Crystal record: Hf5Se6Te4 (Cm)

The starting structure is that of HfSe2 (P-3m1), with 2/5 of the Se replaced by Te in one ordered arrangement.

The geometry is from r2SCAN+D3(BJ) (our DFT code, 500 eV cutoff) under symmetry constraints. Single-point runs followed with vdW-DF2 (VASP). Values from rVV10 (our DFT code) follow a separate relaxation.

Computing times, on virtual CPUs of a shared AMD EPYC server
Method | k-points | One run
r2SCAN+D3(BJ) (our DFT code) | 9×9×2 | 2.4 min on 4 CPUs
r2SCAN+D3(BJ) (GPAW) | 9×9×2 | not given
rVV10 (our DFT code) | 9×9×2 | 1.8 min on 4 CPUs
vdW-DF2 (VASP) | 9×9×2 | not given
One run is the wall time to compute the 15-atom cell from scratch, at fixed geometry with those k-points, plus any analysis of its bands, orbitals and charges, which differs between methods.

vdW-DF2 is the second nonlocal van der Waals functional, made for molecules. The density of states is a broadened average over interpolated bands, and can be 20% or more from the value at the Fermi level itself.

The crystal is monoclinic (Cm). Its primitive cell in POSCAR format:
Hf5Se6Te4
1.0
0 -3.8384 0
-7.3475 -1.9192 -0.0466
0.1132 0 -14.8779
Se Te Hf
6 4 5
Direct
0.7807 0.4386 0.7767
0.5722 0.8556 0.3809
0.8242 0.3516 0.4176
0.2223 0.5554 0.219
0.3726 0.2548 0.9764
0.6236 0.7527 0.0267
0.0489 0.9023 0.8172
0.1593 0.6814 0.586
0.445 0.11 0.6093
0.9511 0.0977 0.1902
0.9981 0.0038 0.0029
0.4025 0.195 0.8007
0.803 0.3941 0.5968
0.1989 0.6022 0.3962
0.5975 0.8051 0.2036

Method | Formation energy (eV/atom) | Volume per atom (Å³) | Density of states within 0.4 eV of E_F (states/eV per atom)
r2SCAN+D3(BJ) | −1.312 | 27.97 | 0.13
rVV10 | −1.057 | 28.45 | 0.20
vdW-DF2 | n/a | n/a | 0.18

It has no band gap in r2SCAN+D3(BJ), and the states at the Fermi level are mainly Hf d.